MoVAl (I4mm)

This crystal was modelled from MoCrAl (I4mm; itself made from Cr2Al by substitution) by replacing Cr by V.

PBEsol: plane-wave DFT (GPAW), gave the structure
PET-OMat-S: machine-learned potential, relaxed for itself
LAK: meta-GGA DFT (VASP), relaxed for itself
optB88-vdW: plane-wave DFT (VASP), relaxed for itself

Computing times, on virtual CPUs of a shared server
Method | k-points | One run
PBEsol (GPAW) | 12×12×12 | 1.8 min on 2 CPUs
optB88-vdW (VASP) | 12×12×12 | not given
LAK (VASP) | 12×12×12 | not given
PET-OMat-S | n/a | under 1 s on 1 CPU
One run is the wall time to compute the 3-atom cell from scratch, at fixed geometry with those k-points, plus any analysis of its bands, orbitals and charges, which differs between methods.

The density of states is a broadened average over interpolated bands, and can be 20% or more from the value at the Fermi level itself. The Fermi velocity is from interpolated bands, which at times puts it 10 to 20% too low.

The crystal is tetragonal (I4mm). Its primitive cell in fractional coordinates:
a, b, c = 3.182, 3.182, 4.864 Å; α, β, γ = 109.09°, 70.91°, 90°
Al 0.0005 0.9995 0.9989
V 0.6786 0.3214 0.6429
Mo 0.3209 0.6791 0.3582

Property | PBEsol | PET-OMat-S | LAK | optB88-vdW
Formation energy (eV/atom) | −0.201 | −0.198 | −0.271 | −0.215
Volume per atom (Å³) | 14.55 | 14.95 | 15.14 | 14.87
Bulk modulus (GPa) | n/a | 162 | n/a | n/a
Density of states at E_F (states/eV per atom) | 0.66 | n/a | 0.45 | 0.62
Mean Fermi velocity (10⁵ m/s) | 2.7 | n/a | 3.1 | 2.7

It has no band gap in PBEsol, and the states at the Fermi level are mainly V d and Mo d.

At 0 K, PET-OMat-S finds no imaginary vibration in a supercell of 24 atoms.